Relaxed structures: Sc5In2N7

The amount of Ti in Sc5In2N7 was varied, by putting it in place of one Sc atom (site 1 of 3) in cells of 42 and 14 atoms. In each cell the atoms and the lattice relaxed.

Ti substituting for Sc (site 1 of 3) in Sc5In2N7 (R-3m), 6.67% Ti, relaxed in PBE (Quantum ESPRESSO):
42
Lattice="0 5.5912 0 -4.8419 -2.7956 0 0 -1.8638 18.3099" pbc="T T T"
Sc -3.228 0.003 0.001
Sc -0.002 -0.001 0.001
Sc -1.612 2.794 0.001
N -4.771 -0.973 1.348
N -1.685 -0.973 1.348
N -3.228 1.946 1.348
Ti -3.228 -1.864 2.451
Sc -1.614 0.932 2.618
Sc 0 3.727 2.618
N -4.793 -2.768 3.802
N -3.228 -0.056 3.802
N -1.663 2.824 3.802
In -4.831 -0.938 5.217
In -1.625 -0.938 5.217
In -3.228 1.877 5.217
N -3.228 -1.863 6.606
N -1.614 0.932 6.58
N 0 3.728 6.58
Sc -4.841 -2.795 7.856
Sc -3.228 -0.001 7.856
Sc -1.615 2.796 7.856
N -1.613 -0.932 9.141
N -3.228 1.863 9.141
N 0 1.864 9.141
Sc -3.228 -1.863 10.46
Sc -1.614 0.932 10.458
Sc 0 3.728 10.458
N -3.228 -0.001 11.693
N 0 0 11.693
N -1.614 2.795 11.693
In -1.614 -0.932 13.097
In -3.228 1.863 13.097
In 0 1.863 13.097
N -3.228 -1.863 14.475
N -1.613 0.931 14.475
N -0.001 3.727 14.475
Sc -4.839 -2.797 15.737
Sc -3.228 0.004 15.737
Sc -1.617 2.794 15.737
N -1.614 -0.932 17.044
N -3.228 1.863 17.027
N 0 1.863 17.044

Ti substituting for Sc (site 1 of 3) in Sc5In2N7 (R-3m), 20% Ti, spin-polarized, relaxed in PBE (Quantum ESPRESSO):
14
Lattice="1.6023 -2.7753 0 1.6023 2.7753 0 -1.6023 0.9251 18.2747" pbc="T T T"
Sc 0 0 0.051
N 1.602 -0.925 1.384
Ti 1.602 0.925 2.518
N 0 0 3.739
In 1.602 -0.925 5.188
N 1.602 0.925 6.536
Sc 0 0 7.837
N 1.602 -0.925 9.099
Sc 1.602 0.925 10.449
N 0 0 11.66
In 0 1.85 13.099
N 1.602 0.925 14.453
Sc 0 0 15.751
N 0 1.85 17.022
